Crystal record: Mg4SSeTe2 (P-42m)

This crystal was built from Cd4SSeTe2 (P-42m; itself made from Cd2SeTe by substitution) by replacing Cd by Mg.

VASP relaxed the cell in r2SCAN, with PBE PAW potentials (Mg, S, Se, Te), a 450 eV cutoff, Gaussian smearing of 0.02 eV. That geometry also served for the hybrid r2SCAN0 (VASP). A copy was also relaxed with PBEsol (VASP).

Computing times, on virtual CPUs of a shared Intel Xeon server
Method | k-points | One run
r2SCAN (VASP) | 4×4×4 | 2.6 min on 1 CPU
PBEsol (VASP) | 4×4×4 | 53 s on 1 CPU
r2SCAN0 (VASP) | 3×3×3 | 96 s on 2 CPUs
One run is the wall time to compute the 8-atom cell from scratch, at fixed geometry with those k-points, plus any analysis of its bands, orbitals and charges, which differs between methods.

The r2SCAN0 k-mesh misses a band edge, which was reached by a step of 0.13 eV along the r2SCAN bands. Spin-orbit coupling is left out of the properties listed below, though the crystal holds Te. The formation energy's elemental references include the S8 molecule.

Property | Method and value
Band gap (eV) | r2SCAN gives 2.30, r2SCAN0 gives 3.58, PBEsol gives 1.69
Formation energy (eV/atom) | r2SCAN gives −1.271, PBEsol gives −1.035
Volume per atom (Å³) | r2SCAN gives 28.69, PBEsol gives 28.52
Harmonic-mean electron mass (m_e) | r2SCAN gives 0.265, PBEsol gives 0.222
Highest TO phonon at Γ (cm⁻¹) | PBEsol gives 307

In r2SCAN the gap is indirect; the valence edge is mainly Te p.

At 0 K, PBEsol finds no imaginary vibration at the zone centre.

The crystal is tetragonal (P-42m). Its primitive cell in fractional coordinates:
a, b, c = 6.139, 6.139, 6.091 Å; α, β, γ = 90°, 90°, 90°
S 0.5 0.5 0
Se 0 0 0
Mg 0.7432 0.7432 0.7789
Mg 0.7432 0.2568 0.2211
Mg 0.2568 0.2568 0.7789
Mg 0.2568 0.7432 0.2211
Te 0.5 0 0.5
Te 0 0.5 0.5

Mg has 1 S at 2.50, 1 Se at 2.60 and 2 Te at 2.76 Å.